Relaxed structures: InAgO

In InAgO, every Ag atom was replaced by Li, Na or Au. Each began in the structure of InAgO, and the atoms and the lattice relaxed within its symmetry.

InNaO (P-42m), held on the lattice of InAgO, relaxed in PBEsol:
{"group": "P-42m", "cell": {"a": 5.163, "c": 8.857}, "sites": [["In", "4n", 0.2213, 0.2213, 0.3911], ["Na", "4n", 0.2654, 0.2654, 0.8687], ["O", "1b", 0.5, 0.5, 0.5], ["O", "1d", 0.5, 0.5, 0], ["O", "2g", 0, 0, 0.2262]]}
